Relaxed structures: SrPtO3

One point defect at a time was put into SrPtO3: O vacancy (4-fold site); Pt vacancy; H interstitial. The perfect cell has 30 atoms. Its lattice was held, and the atoms relaxed.

SrPtO3 (Cmcm), relaxed in PBEsol+D3(BJ)-ATM (our DFT code):
{"group": "Cmcm", "cell": {"a": 3.186, "b": 10.116, "c": 7.481}, "sites": [["O", "4c", 0, 0.074, 0.75], ["O", "8f", 0, 0.3777, 0.5436], ["Pt", "4a", 0, 0, 0], ["Sr", "4c", 0, 0.2471, 0.25]]}

A neutral O vacancy (4-fold site) in SrPtO3 (Cmcm), 30-atom cell, relaxed in r2SCAN (our DFT code):
{"group": "Amm2", "cell": {"a": 7.56, "b": 9.616, "c": 10.28}, "sites": [["O", "2b", 0.5, 0, 0.3918], ["O", "4c", 0.2075, 0, 0.9566], ["O", "4c", 0.2944, 0, 0.7125], ["O", "4d", 0, 0.1693, 0.7622], ["O", "4e", 0.5, 0.1646, 0.9073], ["O", "8f", 0.2013, 0.1675, 0.4556], ["O", "8f", 0.2836, 0.1665, 0.2117], ["Pt", "4c", 0.2324, 0, 0.333], ["Pt", "8f", 0.2498, 0.1665, 0.8342], ["Sr", "2a", 0, 0, 0.5852], ["Sr", "2b", 0.5, 0, 0.0944], ["Sr", "4d", 0, 0.1669, 0.0802], ["Sr", "4e", 0.5, 0.1649, 0.5798]]}

A neutral O vacancy (4-fold site) in SrPtO3 (Cmcm), 30-atom cell, relaxed in PBEsol (VASP):
{"group": "Amm2", "cell": {"a": 7.531, "b": 9.622, "c": 10.21}, "sites": [["O", "2b", 0.5, 0, 0.3938], ["O", "4c", 0.2081, 0, 0.9566], ["O", "4c", 0.2941, 0, 0.7124], ["O", "4d", 0, 0.1694, 0.7609], ["O", "4e", 0.5, 0.1644, 0.9083], ["O", "8f", 0.2014, 0.1673, 0.4555], ["O", "8f", 0.2832, 0.1662, 0.2116], ["Pt", "4c", 0.2325, 0, 0.3329], ["Pt", "8f", 0.2497, 0.1666, 0.8342], ["Sr", "2a", 0, 0, 0.5842], ["Sr", "2b", 0.5, 0, 0.0949], ["Sr", "4d", 0, 0.1666, 0.0798], ["Sr", "4e", 0.5, 0.1649, 0.5803]]}

A neutral O vacancy (4-fold site) in SrPtO3 (Cmcm), 30-atom cell, relaxed in PBEsol+D3(BJ)-ATM (our DFT code):
{"group": "Amm2", "cell": {"a": 7.481, "b": 9.559, "c": 10.116}, "sites": [["O", "2b", 0.5, 0, 0.3925], ["O", "4c", 0.2077, 0, 0.9575], ["O", "4c", 0.2948, 0, 0.7117], ["O", "4d", 0, 0.1694, 0.7607], ["O", "4e", 0.5, 0.1642, 0.9089], ["O", "8f", 0.2008, 0.1672, 0.4562], ["O", "8f", 0.2836, 0.1665, 0.2107], ["Pt", "4c", 0.231, 0, 0.3324], ["Pt", "8f", 0.2498, 0.1665, 0.8343], ["Sr", "2a", 0, 0, 0.5841], ["Sr", "2b", 0.5, 0, 0.0958], ["Sr", "4d", 0, 0.1661, 0.08], ["Sr", "4e", 0.5, 0.1647, 0.5805]]}

A neutral Pt vacancy in SrPtO3 (Cmcm), 30-atom cell, spin-polarized, relaxed in r2SCAN (our DFT code):
{"group": "C2/m", "cell": {"a": 10.28, "b": 9.616, "c": 7.56, "beta": 90.0}, "sites": [["O", "4i", 0.0514, 0, 0.7432], ["O", "4i", 0.1215, 0.5, 0.4582], ["O", "4i", 0.1271, 0.5, 0.0492], ["O", "8j", 0.0705, 0.3427, 0.7502], ["O", "8j", 0.1197, 0.1667, 0.4531], ["O", "8j", 0.1316, 0.2005, 0.0459], ["Pt", "2c", 0, 0, 0.5], ["Pt", "4g", 0, 0.3387, 0], ["Pt", "4h", 0, 0.3368, 0.5], ["Sr", "4i", 0.213, 0, 0.2094], ["Sr", "8j", 0.2383, 0.1632, 0.7463]]}

A neutral Pt vacancy in SrPtO3 (Cmcm), 30-atom cell, spin-polarized, relaxed in PBEsol (VASP) (doubtful):
{"group": "C2/m", "cell": {"a": 10.21, "b": 9.622, "c": 7.531, "beta": 90.0}, "sites": [["O", "4i", 0.0515, 0, 0.7468], ["O", "4i", 0.1216, 0.5, 0.4576], ["O", "4i", 0.1279, 0.5, 0.0501], ["O", "8j", 0.0714, 0.3458, 0.7502], ["O", "8j", 0.119, 0.1671, 0.4529], ["O", "8j", 0.1316, 0.2008, 0.0469], ["Pt", "2c", 0, 0, 0.5], ["Pt", "4g", 0, 0.3402, 0], ["Pt", "4h", 0, 0.3369, 0.5], ["Sr", "4i", 0.2077, 0, 0.2057], ["Sr", "8j", 0.2364, 0.1635, 0.7473]]}

A neutral Pt vacancy in SrPtO3 (Cmcm), 30-atom cell, spin-polarized, relaxed in PBEsol+D3(BJ)-ATM (our DFT code):
{"group": "C2/m", "cell": {"a": 10.116, "b": 9.559, "c": 7.481, "beta": 90.0}, "sites": [["O", "4i", 0.0516, 0, 0.7469], ["O", "4i", 0.1229, 0.5, 0.458], ["O", "4i", 0.1288, 0.5, 0.0499], ["O", "8j", 0.0713, 0.3451, 0.7502], ["O", "8j", 0.1204, 0.1671, 0.4531], ["O", "8j", 0.1319, 0.1988, 0.0471], ["Pt", "2c", 0, 0, 0.5], ["Pt", "4g", 0, 0.3392, 0], ["Pt", "4h", 0, 0.3367, 0.5], ["Sr", "4i", 0.2102, 0, 0.2078], ["Sr", "8j", 0.2375, 0.1631, 0.7479]]}

A neutral H interstitial in SrPtO3 (Cmcm), 30-atom cell, spin-polarized, relaxed in r2SCAN (our DFT code):
31
Lattice="4.8079 5.1402 0 -4.8079 5.1402 0 0 0 7.5596" pbc="T T T"
Pt -1.579 5.163 0.05
Pt 1.642 5.163 0.05
Pt -4.777 5.157 0.051
O -3.183 6.407 0.378
O 0.031 6.399 0.444
O 3.245 6.407 0.378
O -1.523 4.433 1.949
O 1.586 4.433 1.949
Sr -1.635 7.779 1.928
Sr 1.698 7.779 1.928
O 0.031 9.541 1.943
Sr 0.031 2.544 1.969
H 0.031 5.856 2.405
O 0.031 6.339 3.269
O -3.234 6.399 3.505
O 3.297 6.399 3.505
Pt -4.777 5.121 3.847
Pt -1.647 5.112 3.859
Pt 1.71 5.112 3.859
O -3.259 3.811 4.195
O 3.321 3.811 4.195
O 0.031 3.912 4.177
O 0.031 0.744 5.726
Sr -1.559 2.6 5.702
Sr 1.621 2.6 5.702
O -1.57 5.897 5.723
O 1.632 5.897 5.723
Sr 0.031 7.723 5.776
O -3.168 3.916 7.275
O 0.031 3.917 7.286
O 3.231 3.916 7.275

A neutral H interstitial in SrPtO3 (Cmcm), 30-atom cell, spin-polarized, relaxed in PBEsol (VASP):
31
Lattice="4.811 5.1048 0 -4.811 5.1048 0 0 0 7.5306" pbc="T T T"
Pt -4.78 5.123 0.053
Pt -1.588 5.128 0.05
Pt 1.651 5.128 0.05
O -3.197 6.372 0.376
O 3.26 6.372 0.376
O 0.031 6.351 0.457
O -1.513 4.396 1.942
O 1.576 4.396 1.942
Sr -1.638 7.722 1.92
Sr 1.701 7.722 1.92
O 0.031 9.468 1.94
Sr 0.031 2.519 1.958
H 0.031 5.793 2.343
O 0.031 6.258 3.252
O -3.23 6.362 3.499
O 3.293 6.362 3.499
Pt -4.78 5.096 3.835
Pt -1.645 5.076 3.842
Pt 1.708 5.076 3.842
O -3.251 3.801 4.177
O 3.314 3.801 4.177
O 0.031 3.871 4.157
O 0.031 0.755 5.706
Sr -1.56 2.591 5.69
Sr 1.623 2.591 5.69
O -1.567 5.864 5.699
O 1.63 5.864 5.699
Sr 0.031 7.675 5.759
O -3.185 3.88 7.252
O 0.031 3.89 7.264
O 3.248 3.88 7.252

A neutral H interstitial in SrPtO3 (Cmcm), 30-atom cell, spin-polarized, relaxed in PBEsol+D3(BJ)-ATM (our DFT code):
31
Lattice="4.7797 5.058 0 -4.7797 5.058 0 0 0 7.481" pbc="T T T"
Pt -4.749 5.074 0.052
Pt -1.576 5.081 0.05
Pt 1.638 5.081 0.05
O -3.173 6.321 0.377
O 3.235 6.321 0.377
O 0.031 6.303 0.46
Sr 0.031 2.491 1.942
O -1.503 4.35 1.929
O 1.565 4.35 1.929
Sr -1.631 7.645 1.906
Sr 1.693 7.645 1.906
O 0.031 9.373 1.927
H 0.031 5.758 2.326
O 0.031 6.215 3.235
O -3.208 6.311 3.471
O 3.27 6.311 3.471
Pt -4.749 5.047 3.808
Pt -1.633 5.03 3.817
Pt 1.695 5.03 3.817
O 0.031 3.827 4.133
O -3.227 3.756 4.151
O 3.29 3.756 4.151
O 0.031 0.751 5.668
Sr -1.55 2.571 5.654
Sr 1.612 2.571 5.654
O -1.557 5.815 5.662
O 1.619 5.815 5.662
Sr 0.031 7.608 5.722
O -3.159 3.836 7.199
O 0.031 3.844 7.212
O 3.222 3.836 7.199
